Relaxed structures: Ni3Ge

In Ni3Ge, one Ni atom in 24 was replaced by Be or Sc. All runs used one cell of 32 atoms, in which the atoms and the lattice relaxed.

Be substituting for Ni in Ni3Ge (Pm-3m), 1 in 24, relaxed in r2SCAN (VASP):
{"group": "P4/mmm", "cell": {"a": 7.091, "c": 6.987}, "sites": [["Be", "1a", 0, 0, 0], ["Ge", "4j", 0.2555, 0.2555, 0], ["Ge", "4k", 0.2476, 0.2476, 0.5], ["Ni", "1b", 0, 0, 0.5], ["Ni", "1c", 0.5, 0.5, 0], ["Ni", "1d", 0.5, 0.5, 0.5], ["Ni", "2e", 0, 0.5, 0.5], ["Ni", "2f", 0, 0.5, 0], ["Ni", "8s", 0, 0.246, 0.2401], ["Ni", "8t", 0.2489, 0.5, 0.2523]]}

Be substituting for Ni in Ni3Ge (Pm-3m), 1 in 24, relaxed in PBEsol (VASP):
{"group": "P4/mmm", "cell": {"a": 7.074, "c": 6.972}, "sites": [["Be", "1a", 0, 0, 0], ["Ge", "4j", 0.2556, 0.2556, 0], ["Ge", "4k", 0.2476, 0.2476, 0.5], ["Ni", "1b", 0, 0, 0.5], ["Ni", "1c", 0.5, 0.5, 0], ["Ni", "1d", 0.5, 0.5, 0.5], ["Ni", "2e", 0, 0.5, 0.5], ["Ni", "2f", 0, 0.5, 0], ["Ni", "8s", 0, 0.246, 0.2402], ["Ni", "8t", 0.2489, 0.5, 0.2522]]}

Sc substituting for Ni in Ni3Ge (Pm-3m), 1 in 24, relaxed in r2SCAN (VASP):
{"group": "P4/mmm", "cell": {"a": 7.172, "c": 7.069}, "sites": [["Ge", "4j", 0.2653, 0.2653, 0], ["Ge", "4k", 0.2476, 0.2476, 0.5], ["Ni", "1b", 0, 0, 0.5], ["Ni", "1c", 0.5, 0.5, 0], ["Ni", "1d", 0.5, 0.5, 0.5], ["Ni", "2e", 0, 0.5, 0.5], ["Ni", "2f", 0, 0.5, 0], ["Ni", "8s", 0, 0.2564, 0.2511], ["Ni", "8t", 0.2502, 0.5, 0.255], ["Sc", "1a", 0, 0, 0]]}

Sc substituting for Ni in Ni3Ge (Pm-3m), 1 in 24, relaxed in PBEsol (VASP):
{"group": "P4/mmm", "cell": {"a": 7.149, "c": 7.051}, "sites": [["Ge", "4j", 0.2647, 0.2647, 0], ["Ge", "4k", 0.2478, 0.2478, 0.5], ["Ni", "1b", 0, 0, 0.5], ["Ni", "1c", 0.5, 0.5, 0], ["Ni", "1d", 0.5, 0.5, 0.5], ["Ni", "2e", 0, 0.5, 0.5], ["Ni", "2f", 0, 0.5, 0], ["Ni", "8s", 0, 0.256, 0.2509], ["Ni", "8t", 0.2501, 0.5, 0.2548], ["Sc", "1a", 0, 0, 0]]}
